Relaxed structures: Co3Ni2Si10

Shear strain was applied to Co3Ni2Si10 between [100] and [010]. The strain is the decrease of the right angle between them, in hundredths of a radian. Indices refer to the conventional cell of the ordered crystal (C2/m). On the cubic axes of the simpler crystal in which Co and Ni aren't told apart, [010] is of the type <110> and [100] is of the type <332>. Only the atoms relaxed in the strained cells.

Co3Ni2Si10 (C2/m), relaxed in LDA:
{"group": "C2/m", "cell": {"a": 12.417, "b": 3.742, "c": 9.157, "beta": 119.61}, "sites": [["Co", "2b", 0, 0.5, 0], ["Co", "4i", 0.1, 0, 0.4014], ["Ni", "4i", 0.2007, 0.5, 0.8019], ["Si", "4i", 0.0026, 0.5, 0.2519], ["Si", "4i", 0.0976, 0, 0.1508], ["Si", "4i", 0.0986, 0, 0.6483], ["Si", "4i", 0.1973, 0.5, 0.05], ["Si", "4i", 0.2008, 0.5, 0.5486]]}

Co3Ni2Si10 (C2/m), +2.25% shear strain between [100] and [010], relaxed in LDA:
{"group": "P-1", "cell": {"a": 3.742, "b": 6.448, "c": 8.344, "alpha": 75.29, "beta": 77.24, "gamma": 74.3}, "sites": [["Co", "1d", 0.5, 0, 0], ["Co", "2i", 0.1013, 0.2015, 0.5986], ["Ni", "2i", 0.2985, 0.5995, 0.8019], ["Si", "2i", 0.0962, 0.9556, 0.8492], ["Si", "2i", 0.1003, 0.4512, 0.3518], ["Si", "2i", 0.2995, 0.853, 0.5486], ["Si", "2i", 0.3022, 0.3445, 0.0499], ["Si", "2i", 0.495, 0.7533, 0.2518]]}

Co3Ni2Si10 (C2/m), +4.5% shear strain between [100] and [010], relaxed in LDA:
{"group": "P-1", "cell": {"a": 3.743, "b": 6.408, "c": 8.335, "alpha": 75.55, "beta": 77.49, "gamma": 75.49}, "sites": [["Co", "1d", 0.5, 0, 0], ["Co", "2i", 0.1026, 0.2015, 0.5986], ["Ni", "2i", 0.2975, 0.5995, 0.8018], ["Si", "2i", 0.0942, 0.9556, 0.8491], ["Si", "2i", 0.1026, 0.4511, 0.3519], ["Si", "2i", 0.3002, 0.853, 0.5487], ["Si", "2i", 0.3013, 0.3446, 0.0498], ["Si", "2i", 0.4921, 0.7534, 0.2516]]}

Co3Ni2Si10 (C2/m), +6.75% shear strain between [100] and [010], relaxed in LDA:
{"group": "P-1", "cell": {"a": 3.744, "b": 6.369, "c": 8.327, "alpha": 75.8, "beta": 77.74, "gamma": 76.69}, "sites": [["Co", "1d", 0.5, 0, 0], ["Co", "2i", 0.1039, 0.2014, 0.5986], ["Ni", "2i", 0.2964, 0.5994, 0.8018], ["Si", "2i", 0.0923, 0.9559, 0.8489], ["Si", "2i", 0.105, 0.4507, 0.3522], ["Si", "2i", 0.3005, 0.3449, 0.0497], ["Si", "2i", 0.301, 0.8527, 0.5489], ["Si", "2i", 0.4891, 0.7539, 0.2514]]}
